Relaxed structures: SnSi4C

In SnSi4C, every Sn atom was replaced by Ge or Pb. Each began in the structure of SnSi4C, and the atoms and the lattice relaxed within its symmetry.

SnSi4C (P3m1), unstable to distortion according to a learned potential, relaxed in BEEF-vdW (VASP):
{"group": "P3m1", "cell": {"a": 3.446, "c": 21.838}, "sites": [["C", "1a", 0, 0, 0.7027], ["C", "1b", "1/3", "2/3", 0.4353], ["Si", "1a", 0, 0, 0.0419], ["Si", "1a", 0, 0, 0.6146], ["Si", "1b", "1/3", "2/3", 0.7284], ["Si", "1b", "1/3", "2/3", 0.8362], ["Si", "1c", "2/3", "1/3", 0.4572], ["Si", "1c", "2/3", "1/3", 0.566], ["Si", "1c", "2/3", "1/3", 0.8841], ["Si", "1c", "2/3", "1/3", 0.9908], ["Sn", "1a", 0, 0, 0.1654], ["Sn", "1b", "1/3", "2/3", 0.3273]]}

SnSi4C (P3m1), unstable to distortion according to a learned potential, relaxed in LDA (GPAW):
{"group": "P3m1", "cell": {"a": 3.334, "c": 21.559}, "sites": [["C", "1a", 0, 0, 0.7021], ["C", "1b", "1/3", "2/3", 0.429], ["Si", "1a", 0, 0, 0.0513], ["Si", "1a", 0, 0, 0.6142], ["Si", "1b", "1/3", "2/3", 0.7276], ["Si", "1b", "1/3", "2/3", 0.8359], ["Si", "1c", "2/3", "1/3", 0.45], ["Si", "1c", "2/3", "1/3", 0.5602], ["Si", "1c", "2/3", "1/3", 0.8886], ["Si", "1c", "2/3", "1/3", 0.9956], ["Sn", "1a", 0, 0, 0.1735], ["Sn", "1b", "1/3", "2/3", 0.3218]]}

GeSi4C (P3m1), unstable to distortion according to a learned potential, relaxed in r2SCAN+rVV10 (VASP):
{"group": "P3m1", "cell": {"a": 3.351, "c": 21.109}, "sites": [["C", "1a", 0, 0, 0.7014], ["C", "1b", "1/3", "2/3", 0.4217], ["Ge", "1a", 0, 0, 0.1733], ["Ge", "1b", "1/3", "2/3", 0.3228], ["Si", "1a", 0, 0, 0.0578], ["Si", "1a", 0, 0, 0.6111], ["Si", "1b", "1/3", "2/3", 0.728], ["Si", "1b", "1/3", "2/3", 0.8389], ["Si", "1c", "2/3", "1/3", 0.0012], ["Si", "1c", "2/3", "1/3", 0.4448], ["Si", "1c", "2/3", "1/3", 0.5575], ["Si", "1c", "2/3", "1/3", 0.8915]]}

GeSi4C (P3m1), unstable to distortion according to a learned potential, relaxed in rev-vdW-DF2 (Quantum ESPRESSO):
{"group": "P3m1", "cell": {"a": 3.345, "c": 21.159}, "sites": [["C", "1a", 0, 0, 0.7012], ["C", "1b", "1/3", "2/3", 0.4185], ["Ge", "1a", 0, 0, 0.1789], ["Ge", "1b", "1/3", "2/3", 0.3179], ["Si", "1a", 0, 0, 0.0624], ["Si", "1a", 0, 0, 0.6109], ["Si", "1b", "1/3", "2/3", 0.7281], ["Si", "1b", "1/3", "2/3", 0.8393], ["Si", "1c", "2/3", "1/3", 0.0037], ["Si", "1c", "2/3", "1/3", 0.4407], ["Si", "1c", "2/3", "1/3", 0.5547], ["Si", "1c", "2/3", "1/3", 0.8936]]}

GeSi4C (P3m1), unstable to distortion according to a learned potential, relaxed in BEEF-vdW (VASP):
{"group": "P3m1", "cell": {"a": 3.397, "c": 21.383}, "sites": [["C", "1a", 0, 0, 0.7016], ["C", "1b", "1/3", "2/3", 0.426], ["Ge", "1a", 0, 0, 0.1681], ["Ge", "1b", "1/3", "2/3", 0.3273], ["Si", "1a", 0, 0, 0.0527], ["Si", "1a", 0, 0, 0.6118], ["Si", "1b", "1/3", "2/3", 0.7278], ["Si", "1b", "1/3", "2/3", 0.838], ["Si", "1c", "2/3", "1/3", 0.4493], ["Si", "1c", "2/3", "1/3", 0.5608], ["Si", "1c", "2/3", "1/3", 0.8888], ["Si", "1c", "2/3", "1/3", 0.9978]]}

GeSi4C (P3m1), unstable to distortion according to a learned potential, relaxed in LDA (GPAW):
{"group": "P3m1", "cell": {"a": 3.234, "c": 21.066}, "sites": [["C", "1a", 0, 0, 0.6994], ["C", "1b", "1/3", "2/3", 0.4138], ["Ge", "1a", 0, 0, 0.187], ["Ge", "1b", "1/3", "2/3", 0.3137], ["Si", "1a", 0, 0, 0.0707], ["Si", "1a", 0, 0, 0.6098], ["Si", "1b", "1/3", "2/3", 0.7264], ["Si", "1b", "1/3", "2/3", 0.8375], ["Si", "1c", "2/3", "1/3", 0.0079], ["Si", "1c", "2/3", "1/3", 0.4357], ["Si", "1c", "2/3", "1/3", 0.5496], ["Si", "1c", "2/3", "1/3", 0.8984]]}

PbSi4C (P3m1), relaxed in rev-vdW-DF2 (Quantum ESPRESSO):
{"group": "P3m1", "cell": {"a": 3.439, "c": 21.938}, "sites": [["C", "1a", 0, 0, 0.7027], ["C", "1b", "1/3", "2/3", 0.4368], ["Pb", "1a", 0, 0, 0.1684], ["Pb", "1b", "1/3", "2/3", 0.3243], ["Si", "1a", 0, 0, 0.0423], ["Si", "1a", 0, 0, 0.615], ["Si", "1b", "1/3", "2/3", 0.728], ["Si", "1b", "1/3", "2/3", 0.8354], ["Si", "1c", "2/3", "1/3", 0.457], ["Si", "1c", "2/3", "1/3", 0.5657], ["Si", "1c", "2/3", "1/3", 0.884], ["Si", "1c", "2/3", "1/3", 0.9903]]}

PbSi4C (P3m1), relaxed in BEEF-vdW (VASP):
{"group": "P3m1", "cell": {"a": 3.473, "c": 22.056}, "sites": [["C", "1a", 0, 0, 0.7032], ["C", "1b", "1/3", "2/3", 0.4401], ["Pb", "1a", 0, 0, 0.1634], ["Pb", "1b", "1/3", "2/3", 0.3276], ["Si", "1a", 0, 0, 0.0367], ["Si", "1a", 0, 0, 0.616], ["Si", "1b", "1/3", "2/3", 0.7287], ["Si", "1b", "1/3", "2/3", 0.8354], ["Si", "1c", "2/3", "1/3", 0.4609], ["Si", "1c", "2/3", "1/3", 0.5686], ["Si", "1c", "2/3", "1/3", 0.8817], ["Si", "1c", "2/3", "1/3", 0.9874]]}

PbSi4C (P3m1), relaxed in LDA (GPAW):
{"group": "P3m1", "cell": {"a": 3.364, "c": 21.738}, "sites": [["C", "1a", 0, 0, 0.7027], ["C", "1b", "1/3", "2/3", 0.4342], ["Pb", "1a", 0, 0, 0.1713], ["Pb", "1b", "1/3", "2/3", 0.3223], ["Si", "1a", 0, 0, 0.0464], ["Si", "1a", 0, 0, 0.6154], ["Si", "1b", "1/3", "2/3", 0.7277], ["Si", "1b", "1/3", "2/3", 0.8352], ["Si", "1c", "2/3", "1/3", 0.4536], ["Si", "1c", "2/3", "1/3", 0.5629], ["Si", "1c", "2/3", "1/3", 0.8861], ["Si", "1c", "2/3", "1/3", 0.9923]]}
